Relaxed structures: Cu3PS4

In Cu3PS4, one P atom in 4 was replaced by Si, Ge or As. All runs used one cell of 32 atoms, in which the atoms and the lattice relaxed.

Si substituting for P in Cu3PS4 (I-42m), 1 in 4, relaxed in r2SCAN (VASP):
{"group": "I-4m2", "cell": {"a": 7.331, "c": 20.473}, "sites": [["Cu", "4e", 0, 0, 0.2481], ["Cu", "4f", 0, 0.5, 0.0011], ["Cu", "16j", 0.2482, 0.2497, 0.375], ["P", "2b", 0, 0, 0.5], ["P", "2c", 0, 0.5, 0.25], ["P", "2d", 0, 0.5, 0.75], ["S", "8i", 0, 0.232, 0.5596], ["S", "8i", 0, 0.2369, 0.0608], ["S", "8i", 0, 0.2665, 0.3084], ["S", "8i", 0, 0.27, 0.8105], ["Si", "2a", 0, 0, 0]]}

Si substituting for P in Cu3PS4 (I-42m), 1 in 4, relaxed in PBEsol (VASP):
{"group": "I-4m2", "cell": {"a": 7.27, "c": 20.416}, "sites": [["Cu", "4e", 0, 0, 0.2479], ["Cu", "4f", 0, 0.5, 0.0005], ["Cu", "16j", 0.2479, 0.2497, 0.3749], ["P", "2b", 0, 0, 0.5], ["P", "2c", 0, 0.5, 0.25], ["P", "2d", 0, 0.5, 0.75], ["S", "8i", 0, 0.2354, 0.5602], ["S", "8i", 0, 0.2398, 0.0613], ["S", "8i", 0, 0.2631, 0.3089], ["S", "8i", 0, 0.2668, 0.8112], ["Si", "2a", 0, 0, 0]]}

Ge substituting for P in Cu3PS4 (I-42m), 1 in 4, relaxed in r2SCAN (VASP):
{"group": "I-4m2", "cell": {"a": 7.343, "c": 20.593}, "sites": [["Cu", "4e", 0, 0, 0.2469], ["Cu", "4f", 0, 0.5, 0.0017], ["Cu", "16j", 0.247, 0.2475, 0.3742], ["Ge", "2a", 0, 0, 0], ["P", "2b", 0, 0, 0.5], ["P", "2c", 0, 0.5, 0.25], ["P", "2d", 0, 0.5, 0.75], ["S", "8i", 0, 0.2323, 0.5594], ["S", "8i", 0, 0.2455, 0.0639], ["S", "8i", 0, 0.2651, 0.3074], ["S", "8i", 0, 0.2711, 0.8107]]}

Ge substituting for P in Cu3PS4 (I-42m), 1 in 4, relaxed in PBEsol (VASP):
{"group": "I-4m2", "cell": {"a": 7.288, "c": 20.496}, "sites": [["Cu", "4e", 0, 0, 0.2465], ["Cu", "4f", 0, 0.5, 0.0013], ["Cu", "16j", 0.2463, 0.2474, 0.374], ["Ge", "2a", 0, 0, 0], ["P", "2b", 0, 0, 0.5], ["P", "2c", 0, 0.5, 0.25], ["P", "2d", 0, 0.5, 0.75], ["S", "8i", 0, 0.2356, 0.56], ["S", "8i", 0, 0.248, 0.0644], ["S", "8i", 0, 0.2615, 0.3078], ["S", "8i", 0, 0.2682, 0.8115]]}

As substituting for P in Cu3PS4 (I-42m), 1 in 4, relaxed in r2SCAN (VASP):
{"group": "I-4m2", "cell": {"a": 7.364, "c": 20.492}, "sites": [["As", "2a", 0, 0, 0], ["Cu", "4e", 0, 0, 0.2478], ["Cu", "4f", 0, 0.5, 0.0019], ["Cu", "16j", 0.2472, 0.2473, 0.6263], ["P", "2b", 0, 0, 0.5], ["P", "2c", 0, 0.5, 0.25], ["P", "2d", 0, 0.5, 0.75], ["S", "8i", 0, 0.2312, 0.5594], ["S", "8i", 0, 0.2451, 0.0644], ["S", "8i", 0, 0.2664, 0.3079], ["S", "8i", 0, 0.2708, 0.8101]]}

As substituting for P in Cu3PS4 (I-42m), 1 in 4, relaxed in PBEsol (VASP):
{"group": "I-4m2", "cell": {"a": 7.314, "c": 20.403}, "sites": [["As", "2a", 0, 0, 0], ["Cu", "4e", 0, 0, 0.2475], ["Cu", "4f", 0, 0.5, 0.0017], ["Cu", "16j", 0.2468, 0.2469, 0.6263], ["P", "2b", 0, 0, 0.5], ["P", "2c", 0, 0.5, 0.25], ["P", "2d", 0, 0.5, 0.75], ["S", "8i", 0, 0.2343, 0.5599], ["S", "8i", 0, 0.2484, 0.0652], ["S", "8i", 0, 0.263, 0.3082], ["S", "8i", 0, 0.2681, 0.8108]]}
